Relaxed structures: ZnTe

Hydrostatic pressure was applied to ZnTe. The atoms and the lattice relaxed at each pressure.

ZnTe (F-43m), relaxed in PBE (CP2K):
{"group": "F-43m", "cell": {"a": 6.209}, "sites": [["Te", "4c", 0.25, 0.25, 0.25], ["Zn", "4b", 0, 0, 0.5]]}

ZnTe (F-43m), at 1.5 GPa, relaxed in PBEsol (VASP):
{"group": "F-43m", "cell": {"a": 6.013}, "sites": [["Te", "4c", 0.25, 0.25, 0.25], ["Zn", "4b", 0, 0, 0.5]]}

ZnTe (F-43m), at 1.5 GPa, relaxed in LDA (GPAW):
{"group": "F-43m", "cell": {"a": 5.928}, "sites": [["Te", "4c", 0.25, 0.25, 0.25], ["Zn", "4b", 0, 0, 0.5]]}

ZnTe (F-43m), at 1.5 GPa, relaxed in MS2 (GPAW):
{"group": "F-43m", "cell": {"a": 6.006}, "sites": [["Te", "4c", 0.25, 0.25, 0.25], ["Zn", "4b", 0, 0, 0.5]]}

ZnTe (F-43m), at 1.5 GPa, relaxed in PBE (CP2K):
{"group": "F-43m", "cell": {"a": 6.144}, "sites": [["Te", "4c", 0.25, 0.25, 0.25], ["Zn", "4b", 0, 0, 0.5]]}

ZnTe (F-43m), at 3 GPa, relaxed in PBEsol (VASP):
{"group": "F-43m", "cell": {"a": 5.964}, "sites": [["Te", "4c", 0.25, 0.25, 0.25], ["Zn", "4b", 0, 0, 0.5]]}

ZnTe (F-43m), at 3 GPa, relaxed in LDA (GPAW):
{"group": "F-43m", "cell": {"a": 5.884}, "sites": [["Te", "4c", 0.25, 0.25, 0.25], ["Zn", "4b", 0, 0, 0.5]]}

ZnTe (F-43m), at 3 GPa, relaxed in MS2 (GPAW):
{"group": "F-43m", "cell": {"a": 5.956}, "sites": [["Te", "4c", 0.25, 0.25, 0.25], ["Zn", "4b", 0, 0, 0.5]]}

ZnTe (F-43m), at 3 GPa, relaxed in PBE (CP2K):
{"group": "F-43m", "cell": {"a": 6.087}, "sites": [["Te", "4c", 0.25, 0.25, 0.25], ["Zn", "4b", 0, 0, 0.5]]}

ZnTe (F-43m), at 4.5 GPa, relaxed in PBEsol (VASP):
{"group": "F-43m", "cell": {"a": 5.92}, "sites": [["Te", "4c", 0.25, 0.25, 0.25], ["Zn", "4b", 0, 0, 0.5]]}

ZnTe (F-43m), at 4.5 GPa, relaxed in LDA (GPAW):
{"group": "F-43m", "cell": {"a": 5.844}, "sites": [["Te", "4c", 0.25, 0.25, 0.25], ["Zn", "4b", 0, 0, 0.5]]}

ZnTe (F-43m), at 4.5 GPa, relaxed in MS2 (GPAW):
{"group": "F-43m", "cell": {"a": 5.912}, "sites": [["Te", "4c", 0.25, 0.25, 0.25], ["Zn", "4b", 0, 0, 0.5]]}

ZnTe (F-43m), at 4.5 GPa, relaxed in PBE (CP2K):
{"group": "F-43m", "cell": {"a": 6.037}, "sites": [["Te", "4c", 0.25, 0.25, 0.25], ["Zn", "4b", 0, 0, 0.5]]}
